Relaxed structures: ScPdSi

In ScPdSi, one Si atom in 8 was replaced by Ge or Sn. All runs used one cell of 24 atoms, in which the atoms and the lattice relaxed.

ScPdSi (Pnma), relaxed in r2SCAN:
{"group": "Pnma", "cell": {"a": 6.575, "b": 4.049, "c": 7.444}, "sites": [["Pd", "4c", 0.1669, 0.75, 0.5716], ["Sc", "4c", 0.0111, 0.75, 0.1916], ["Si", "4c", 0.2193, 0.25, 0.3905]]}

ScPdSi (Pnma), relaxed in HSE06:
{"group": "Pnma", "cell": {"a": 6.55, "b": 4.125, "c": 7.337}, "sites": [["Pd", "4c", 0.1824, 0.75, 0.5765], ["Sc", "4c", 0.0022, 0.75, 0.2011], ["Si", "4c", 0.2105, 0.25, 0.4001]]}

Ge substituting for Si in ScPdSi (Pnma), 1 in 8, relaxed in r2SCAN:
24
Lattice="-6.5802 4.0641 0.0045 6.5802 4.0641 -0.0045 0.0051 4.0641 -7.4526" pbc="T T T"
Pd -2.216 9.144 -6.983
Pd 4.41 9.144 -6.919
Si 1.839 5.08 -6.643
Si 1.862 9.144 -6.648
Sc -0.06 7.138 -6.011
Sc -0.06 11.15 -6.011
Sc -3.362 7.114 -5.161
Sc 3.219 7.11 -5.165
Si -1.432 5.08 -4.554
Ge -1.47 9.144 -4.533
Pd 1.093 5.08 -4.267
Pd 1.194 9.144 -4.258
Pd -1.101 3.108 -3.156
Pd -1.101 7.052 -3.156
Si 1.434 3.051 -2.917
Si 1.434 7.11 -2.917
Sc -3.222 5.08 -2.287
Sc 3.358 5.08 -2.293
Sc 0.071 1.016 -1.45
Sc 0.077 5.08 -1.423
Si -1.85 3.036 -0.805
Si -1.85 7.124 -0.805
Pd 2.186 3.04 -0.537
Pd -4.394 3.056 -0.533

Ge substituting for Si in ScPdSi (Pnma), 1 in 8, relaxed in PBEsol:
24
Lattice="-6.5157 3.98 -0.0008 6.5157 3.98 0.0008 -0.0009 3.98 -7.4917" pbc="T T T"
Pd -2.255 8.955 -7.049
Pd 4.294 8.955 -6.984
Si 1.785 4.975 -6.624
Si 1.793 8.955 -6.628
Sc -0.115 6.98 -6.096
Sc -0.115 10.93 -6.096
Sc -3.383 6.958 -5.143
Sc 3.133 6.972 -5.142
Si -1.458 4.975 -4.626
Ge -1.503 8.955 -4.614
Pd 1.03 4.975 -4.256
Pd 1.086 8.955 -4.244
Pd -1.025 3.03 -3.21
Pd -1.025 6.92 -3.21
Si 1.462 2.989 -2.876
Si 1.462 6.96 -2.876
Sc -3.14 4.975 -2.356
Sc 3.37 4.975 -2.344
Sc 0.12 0.995 -1.401
Sc 0.122 4.975 -1.384
Si -1.793 2.975 -0.864
Si -1.793 6.975 -0.864
Pd -4.29 2.988 -0.507
Pd 2.226 2.982 -0.506

Ge substituting for Si in ScPdSi (Pnma), 1 in 8, relaxed in HSE06:
24
Lattice="-6.5574 4.1357 -0.0008 6.5574 4.1357 0.0008 -0.0007 4.1357 -7.35" pbc="T T T"
Pd -2.065 5.17 -6.79
Pd -2.125 9.305 -6.847
Si 1.874 5.17 -6.61
Si 1.915 9.305 -6.625
Sc -0.012 7.255 -5.868
Sc -0.012 11.356 -5.868
Sc -3.302 7.231 -5.153
Sc 3.256 7.244 -5.153
Si -1.384 5.17 -4.423
Ge -1.415 9.305 -4.409
Pd 1.179 5.17 -4.233
Pd 1.254 9.305 -4.239
Pd -1.184 3.155 -3.083
Pd -1.184 7.184 -3.083
Si 1.379 3.1 -2.941
Si 1.379 7.24 -2.941
Sc -3.264 5.17 -2.2
Sc 3.292 5.17 -2.192
Sc 0.019 1.034 -1.494
Sc 0.026 5.17 -1.465
Si -1.899 3.091 -0.73
Si -1.899 7.248 -0.73
Pd 2.082 3.093 -0.562
Pd 2.082 7.246 -0.562

Sn substituting for Si in ScPdSi (Pnma), 1 in 8, relaxed in r2SCAN:
24
Lattice="-6.6192 4.1475 0.0061 6.6192 4.1475 -0.0061 0.007 4.1475 -7.4254" pbc="T T T"
Pd -2.234 9.332 -6.985
Pd -2.102 5.184 -6.882
Si 1.892 9.332 -6.69
Si 1.885 5.184 -6.643
Sc 0.001 7.212 -5.988
Sc 0.001 11.452 -5.988
Sc -3.373 7.195 -5.198
Sc 3.246 7.321 -5.204
Si -1.415 5.184 -4.506
Sn -1.425 9.332 -4.454
Pd 1.161 5.184 -4.253
Pd 1.332 9.332 -4.279
Pd -1.145 3.249 -3.084
Pd -1.145 7.12 -3.084
Si 1.397 3.106 -2.951
Si 1.397 7.263 -2.951
Sc -3.276 5.184 -2.241
Sc 3.282 5.184 -2.166
Sc 0.044 1.037 -1.484
Sc 0.044 5.184 -1.427
Si -1.894 3.098 -0.757
Si -1.894 7.271 -0.757
Pd -4.468 3.135 -0.561
Pd 2.151 3.086 -0.567

Sn substituting for Si in ScPdSi (Pnma), 1 in 8, relaxed in PBEsol:
24
Lattice="-6.5537 4.0614 0.0059 6.5537 4.0614 -0.0059 0.0066 4.0614 -7.4699" pbc="T T T"
Pd -2.272 9.138 -7.06
Pd 4.374 9.138 -6.968
Si 1.814 9.138 -6.668
Si 1.831 5.077 -6.63
Sc -0.047 7.061 -6.081
Sc -0.047 11.215 -6.081
Sc -3.393 7.05 -5.174
Sc 3.161 7.164 -5.18
Si -1.45 5.077 -4.603
Sn -1.444 9.138 -4.534
Pd 1.073 5.077 -4.251
Pd 1.264 9.138 -4.259
Pd -1.069 3.188 -3.141
Pd -1.069 6.965 -3.141
Si 1.427 3.05 -2.902
Si 1.427 7.104 -2.902
Sc -3.193 5.077 -2.304
Sc 3.292 5.077 -2.232
Sc 0.088 1.015 -1.447
Sc 0.089 5.077 -1.38
Si -1.823 3.034 -0.82
Si -1.823 7.12 -0.82
Pd 2.211 3.03 -0.532
Pd -4.343 3.062 -0.526

Sn substituting for Si in ScPdSi (Pnma), 1 in 8, relaxed in HSE06:
24
Lattice="-6.5897 4.1849 0.0008 6.5897 4.1849 -0.0008 0.0012 4.1849 -7.3764" pbc="T T T"
Pd -2.164 9.416 -6.925
Pd -2.045 5.231 -6.816
Si 1.911 9.416 -6.678
Si 1.902 5.231 -6.638
Sc 0.021 7.269 -5.908
Sc 0.021 11.563 -5.908
Sc -3.332 7.255 -5.208
Sc 3.258 7.392 -5.209
Si -1.377 5.231 -4.429
Sn -1.413 9.416 -4.398
Pd 1.337 9.416 -4.27
Pd 1.23 5.231 -4.239
Pd -1.189 3.264 -3.05
Pd -1.189 7.198 -3.05
Si 1.368 3.132 -2.97
Si 1.368 7.33 -2.97
Sc -3.291 5.231 -2.194
Sc 3.247 5.231 -2.107
Sc 0.019 1.046 -1.498
Sc 0.021 5.231 -1.463
Si -1.917 3.125 -0.717
Si -1.917 7.337 -0.717
Pd 2.073 3.118 -0.577
Pd 2.073 7.344 -0.577
